Relaxed structures: Zr6CoSn2

One point defect at a time was put into Zr6CoSn2: Zr vacancy (13-fold site); Zr vacancy (14-fold site); Co-on-Sn antisite. The perfect cell has 27 atoms. Its lattice was held, and the atoms relaxed.

Zr6CoSn2 (P-62m), relaxed in r2SCAN:
{"group": "P-62m", "cell": {"a": 7.975, "c": 3.498}, "sites": [["Co", "1a", 0, 0, 0], ["Sn", "2d", "1/3", "2/3", 0.5], ["Zr", "3f", 0, 0.3966, 0], ["Zr", "3g", 0, 0.7601, 0.5]]}

Zr6CoSn2 (P-62m), relaxed in PBEsol:
{"group": "P-62m", "cell": {"a": 7.885, "c": 3.463}, "sites": [["Co", "1a", 0, 0, 0], ["Sn", "2d", "1/3", "2/3", 0.5], ["Zr", "3f", 0, 0.6035, 0], ["Zr", "3g", 0, 0.2415, 0.5]]}

A neutral Zr vacancy (13-fold site) in Zr6CoSn2 (P-62m), 27-atom cell, relaxed in r2SCAN:
{"group": "Amm2", "cell": {"a": 10.494, "b": 13.814, "c": 7.975}, "sites": [["Co", "2a", 0, 0, 0.9847], ["Co", "4c", 0.3327, 0, 0.0039], ["Sn", "4e", 0.5, 0.1695, 0.5034], ["Sn", "8f", 0.1526, 0.1583, 0.4954], ["Zr", "2b", 0.5, 0, 0.7603], ["Zr", "4c", 0.1742, 0, 0.7622], ["Zr", "4c", 0.3419, 0, 0.4019], ["Zr", "4d", 0, 0.1936, 0.8084], ["Zr", "4e", 0.5, 0.12, 0.122], ["Zr", "8f", 0.1651, 0.1192, 0.1171], ["Zr", "8f", 0.323, 0.2011, 0.8012]]}

A neutral Zr vacancy (13-fold site) in Zr6CoSn2 (P-62m), 27-atom cell, relaxed in PBEsol:
{"group": "Amm2", "cell": {"a": 10.39, "b": 13.658, "c": 7.885}, "sites": [["Co", "2a", 0, 0, 0.9869], ["Co", "4c", 0.332, 0, 0.0037], ["Sn", "4e", 0.5, 0.1692, 0.5028], ["Sn", "8f", 0.1533, 0.1583, 0.4959], ["Zr", "2b", 0.5, 0, 0.7592], ["Zr", "4c", 0.1728, 0, 0.7608], ["Zr", "4c", 0.3408, 0, 0.4004], ["Zr", "4d", 0, 0.1943, 0.8082], ["Zr", "4e", 0.5, 0.1208, 0.1219], ["Zr", "8f", 0.1651, 0.1207, 0.1183], ["Zr", "8f", 0.3241, 0.2009, 0.8012]]}

A neutral Zr vacancy (14-fold site) in Zr6CoSn2 (P-62m), 27-atom cell, relaxed in r2SCAN:
{"group": "Amm2", "cell": {"a": 10.494, "b": 13.814, "c": 7.975}, "sites": [["Co", "2a", 0, 0, 0.0039], ["Co", "4c", 0.334, 0, 0.9927], ["Sn", "4e", 0.5, 0.1714, 0.4976], ["Sn", "8f", 0.1723, 0.1681, 0.4988], ["Zr", "2a", 0, 0, 0.3965], ["Zr", "4c", 0.1503, 0, 0.7581], ["Zr", "4c", 0.3377, 0, 0.4004], ["Zr", "4d", 0, 0.2011, 0.7996], ["Zr", "4e", 0.5, 0.1161, 0.1237], ["Zr", "8f", 0.1696, 0.1182, 0.1209], ["Zr", "8f", 0.3361, 0.1861, 0.8045]]}

A neutral Zr vacancy (14-fold site) in Zr6CoSn2 (P-62m), 27-atom cell, relaxed in PBEsol:
{"group": "Amm2", "cell": {"a": 10.39, "b": 13.658, "c": 7.885}, "sites": [["Co", "2b", 0.5, 0, 0.0038], ["Co", "4c", 0.1661, 0, 0.9921], ["Sn", "4d", 0, 0.1712, 0.4981], ["Sn", "8f", 0.3274, 0.1683, 0.4984], ["Zr", "2b", 0.5, 0, 0.3962], ["Zr", "4c", 0.1622, 0, 0.3992], ["Zr", "4c", 0.3492, 0, 0.7562], ["Zr", "4d", 0, 0.1169, 0.1246], ["Zr", "4e", 0.5, 0.201, 0.7993], ["Zr", "8f", 0.164, 0.1851, 0.8055], ["Zr", "8f", 0.3306, 0.1191, 0.1217]]}

A neutral Co-on-Sn antisite in Zr6CoSn2 (P-62m), 27-atom cell, relaxed in r2SCAN:
{"group": "P-6", "cell": {"a": 7.975, "c": 10.494}, "sites": [["Co", "1b", 0, 0, 0.5], ["Co", "1c", "1/3", "2/3", 0], ["Co", "2g", 0, 0, 0.1674], ["Sn", "1e", "2/3", "1/3", 0], ["Sn", "2h", "1/3", "2/3", 0.3465], ["Sn", "2i", "2/3", "1/3", 0.3122], ["Zr", "3j", 0.2402, 0.2328, 0], ["Zr", "3k", 0.4091, 0.0175, 0.5], ["Zr", "6l", 0.0389, 0.4262, 0.1502], ["Zr", "6l", 0.2407, 0.2378, 0.3312]]}

A neutral Co-on-Sn antisite in Zr6CoSn2 (P-62m), 27-atom cell, relaxed in PBEsol:
{"group": "P-6", "cell": {"a": 7.885, "c": 10.39}, "sites": [["Co", "1b", 0, 0, 0.5], ["Co", "1c", "1/3", "2/3", 0], ["Co", "2g", 0, 0, 0.1661], ["Sn", "1e", "2/3", "1/3", 0], ["Sn", "2h", "1/3", "2/3", 0.3467], ["Sn", "2i", "2/3", "1/3", 0.3129], ["Zr", "3j", 0.2428, 0.2358, 0], ["Zr", "3k", 0.4083, 0.0177, 0.5], ["Zr", "6l", 0.0379, 0.4253, 0.1508], ["Zr", "6l", 0.2418, 0.2392, 0.3304]]}
